Relaxed structures: Bi3SbS2Te4

Biaxial strain was applied to Bi3SbS2Te4 in the (0001) plane. Positive strain is tensile. Indices refer to the conventional cell of the ordered crystal (R3m). The atoms and the rest of the lattice relaxed, so that the only stress is the imposed one.

Bi3SbS2Te4 (R3m), relaxed in HSE06+D3 (VASP):
{"group": "R3m", "cell": {"a": 4.208, "c": 60.579}, "sites": [["Bi", "3a", 0, 0, 0.1974], ["Bi", "3a", 0, 0, 0.6971], ["Bi", "3a", 0, 0, 0.8065], ["S", "3a", 0, 0, 0.5015], ["S", "3a", 0, 0, 0.6095], ["Sb", "3a", 0, 0, 0.296], ["Te", "3a", 0, 0, 0.1103], ["Te", "3a", 0, 0, 0.3934], ["Te", "3a", 0, 0, 0.8932], ["Te", "3a", 0, 0, 0.9951]]}

Bi3SbS2Te4 (R3m), relaxed in rev-vdW-DF2 (VASP):
{"group": "R3m", "cell": {"a": 4.257, "c": 59.347}, "sites": [["Bi", "3a", 0, 0, 0.1933], ["Bi", "3a", 0, 0, 0.3026], ["Bi", "3a", 0, 0, 0.8011], ["S", "3a", 0, 0, 0.3934], ["S", "3a", 0, 0, 0.4979], ["Sb", "3a", 0, 0, 0.7058], ["Te", "3a", 0, 0, 0.0057], ["Te", "3a", 0, 0, 0.1043], ["Te", "3a", 0, 0, 0.6053], ["Te", "3a", 0, 0, 0.8906]]}

Bi3SbS2Te4 (R3m), -1.2% biaxial strain in the (0001) plane, relaxed in HSE06+D3 (VASP):
{"group": "R3m", "cell": {"a": 4.157, "c": 61.315}, "sites": [["Bi", "3a", 0, 0, 0.1974], ["Bi", "3a", 0, 0, 0.6971], ["Bi", "3a", 0, 0, 0.8065], ["S", "3a", 0, 0, 0.5014], ["S", "3a", 0, 0, 0.6094], ["Sb", "3a", 0, 0, 0.2962], ["Te", "3a", 0, 0, 0.1103], ["Te", "3a", 0, 0, 0.3933], ["Te", "3a", 0, 0, 0.8932], ["Te", "3a", 0, 0, 0.9952]]}

Bi3SbS2Te4 (R3m), -1.2% biaxial strain in the (0001) plane, relaxed in rev-vdW-DF2 (VASP):
{"group": "R3m", "cell": {"a": 4.206, "c": 60.17}, "sites": [["Bi", "3a", 0, 0, 0.1987], ["Bi", "3a", 0, 0, 0.6974], ["Bi", "3a", 0, 0, 0.8067], ["S", "3a", 0, 0, 0.5021], ["S", "3a", 0, 0, 0.6067], ["Sb", "3a", 0, 0, 0.2945], ["Te", "3a", 0, 0, 0.1094], ["Te", "3a", 0, 0, 0.3947], ["Te", "3a", 0, 0, 0.8956], ["Te", "3a", 0, 0, 0.9944]]}

Bi3SbS2Te4 (R3m), -1.2% biaxial strain in the (0001) plane, relaxed in r2SCAN+D3(BJ) (VASP):
{"group": "R3m", "cell": {"a": 4.179, "c": 61.055}, "sites": [["Bi", "3a", 0, 0, 0.193], ["Bi", "3a", 0, 0, 0.3033], ["Bi", "3a", 0, 0, 0.8017], ["S", "3a", 0, 0, 0.3919], ["S", "3a", 0, 0, 0.4978], ["Sb", "3a", 0, 0, 0.7049], ["Te", "3a", 0, 0, 0.0056], ["Te", "3a", 0, 0, 0.1056], ["Te", "3a", 0, 0, 0.6068], ["Te", "3a", 0, 0, 0.8894]]}

Bi3SbS2Te4 (R3m), -2.4% biaxial strain in the (0001) plane, relaxed in HSE06+D3 (VASP):
{"group": "R3m", "cell": {"a": 4.107, "c": 62.054}, "sites": [["Bi", "3a", 0, 0, 0.1936], ["Bi", "3a", 0, 0, 0.3029], ["Bi", "3a", 0, 0, 0.8026], ["S", "3a", 0, 0, 0.3906], ["S", "3a", 0, 0, 0.4986], ["Sb", "3a", 0, 0, 0.7036], ["Te", "3a", 0, 0, 0.0048], ["Te", "3a", 0, 0, 0.1068], ["Te", "3a", 0, 0, 0.6067], ["Te", "3a", 0, 0, 0.8898]]}

Bi3SbS2Te4 (R3m), -2.4% biaxial strain in the (0001) plane, relaxed in rev-vdW-DF2 (VASP):
{"group": "R3m", "cell": {"a": 4.155, "c": 60.979}, "sites": [["Bi", "3a", 0, 0, 0.1934], ["Bi", "3a", 0, 0, 0.3027], ["Bi", "3a", 0, 0, 0.8013], ["S", "3a", 0, 0, 0.3933], ["S", "3a", 0, 0, 0.498], ["Sb", "3a", 0, 0, 0.7053], ["Te", "3a", 0, 0, 0.0055], ["Te", "3a", 0, 0, 0.1045], ["Te", "3a", 0, 0, 0.6054], ["Te", "3a", 0, 0, 0.8907]]}

Bi3SbS2Te4 (R3m), -2.4% biaxial strain in the (0001) plane, relaxed in r2SCAN+D3(BJ) (VASP):
{"group": "R3m", "cell": {"a": 4.129, "c": 61.807}, "sites": [["Bi", "3a", 0, 0, 0.193], ["Bi", "3a", 0, 0, 0.3033], ["Bi", "3a", 0, 0, 0.8018], ["S", "3a", 0, 0, 0.3919], ["S", "3a", 0, 0, 0.4979], ["Sb", "3a", 0, 0, 0.7047], ["Te", "3a", 0, 0, 0.0055], ["Te", "3a", 0, 0, 0.1056], ["Te", "3a", 0, 0, 0.6068], ["Te", "3a", 0, 0, 0.8895]]}

Bi3SbS2Te4 (R3m), -3.6% biaxial strain in the (0001) plane, relaxed in HSE06+D3 (VASP):
{"group": "R3m", "cell": {"a": 4.056, "c": 62.816}, "sites": [["Bi", "3a", 0, 0, 0.1937], ["Bi", "3a", 0, 0, 0.3029], ["Bi", "3a", 0, 0, 0.8027], ["S", "3a", 0, 0, 0.3906], ["S", "3a", 0, 0, 0.4986], ["Sb", "3a", 0, 0, 0.7034], ["Te", "3a", 0, 0, 0.0047], ["Te", "3a", 0, 0, 0.1069], ["Te", "3a", 0, 0, 0.6067], ["Te", "3a", 0, 0, 0.8898]]}

Bi3SbS2Te4 (R3m), -3.6% biaxial strain in the (0001) plane, relaxed in rev-vdW-DF2 (VASP):
{"group": "R3m", "cell": {"a": 4.104, "c": 61.78}, "sites": [["Bi", "3a", 0, 0, 0.1934], ["Bi", "3a", 0, 0, 0.3027], ["Bi", "3a", 0, 0, 0.8014], ["S", "3a", 0, 0, 0.3932], ["S", "3a", 0, 0, 0.498], ["Sb", "3a", 0, 0, 0.7051], ["Te", "3a", 0, 0, 0.0054], ["Te", "3a", 0, 0, 0.1046], ["Te", "3a", 0, 0, 0.6055], ["Te", "3a", 0, 0, 0.8907]]}

Bi3SbS2Te4 (R3m), -3.6% biaxial strain in the (0001) plane, relaxed in r2SCAN+D3(BJ) (VASP):
{"group": "R3m", "cell": {"a": 4.078, "c": 62.566}, "sites": [["Bi", "3a", 0, 0, 0.1982], ["Bi", "3a", 0, 0, 0.6966], ["Bi", "3a", 0, 0, 0.8069], ["S", "3a", 0, 0, 0.5021], ["S", "3a", 0, 0, 0.6081], ["Sb", "3a", 0, 0, 0.2955], ["Te", "3a", 0, 0, 0.1105], ["Te", "3a", 0, 0, 0.3931], ["Te", "3a", 0, 0, 0.8943], ["Te", "3a", 0, 0, 0.9945]]}

Bi3SbS2Te4 (R3m), -3.6% biaxial strain in the (0001) plane, other dimensions held, relaxed in HSE06+D3 (VASP):
{"group": "R3m", "cell": {"a": 4.056, "c": 60.556}, "sites": [["Bi", "3a", 0, 0, 0.1939], ["Bi", "3a", 0, 0, 0.3025], ["Bi", "3a", 0, 0, 0.8016], ["S", "3a", 0, 0, 0.3925], ["S", "3a", 0, 0, 0.4983], ["Sb", "3a", 0, 0, 0.7047], ["Te", "3a", 0, 0, 0.0052], ["Te", "3a", 0, 0, 0.1049], ["Te", "3a", 0, 0, 0.6053], ["Te", "3a", 0, 0, 0.8911]]}

Bi3SbS2Te4 (R3m), -3.6% biaxial strain in the (0001) plane, other dimensions held, relaxed in rev-vdW-DF2 (VASP):
{"group": "R3m", "cell": {"a": 4.104, "c": 59.347}, "sites": [["Bi", "3a", 0, 0, 0.1937], ["Bi", "3a", 0, 0, 0.3022], ["Bi", "3a", 0, 0, 0.8006], ["S", "3a", 0, 0, 0.3949], ["S", "3a", 0, 0, 0.4979], ["Sb", "3a", 0, 0, 0.7061], ["Te", "3a", 0, 0, 0.0058], ["Te", "3a", 0, 0, 0.1029], ["Te", "3a", 0, 0, 0.604], ["Te", "3a", 0, 0, 0.892]]}

Bi3SbS2Te4 (R3m), -3.6% biaxial strain in the (0001) plane, other dimensions held, relaxed in r2SCAN+D3(BJ) (VASP):
{"group": "R3m", "cell": {"a": 4.078, "c": 60.254}, "sites": [["Bi", "3a", 0, 0, 0.1989], ["Bi", "3a", 0, 0, 0.6973], ["Bi", "3a", 0, 0, 0.8065], ["S", "3a", 0, 0, 0.5021], ["S", "3a", 0, 0, 0.6066], ["Sb", "3a", 0, 0, 0.2946], ["Te", "3a", 0, 0, 0.1091], ["Te", "3a", 0, 0, 0.3947], ["Te", "3a", 0, 0, 0.8959], ["Te", "3a", 0, 0, 0.9943]]}
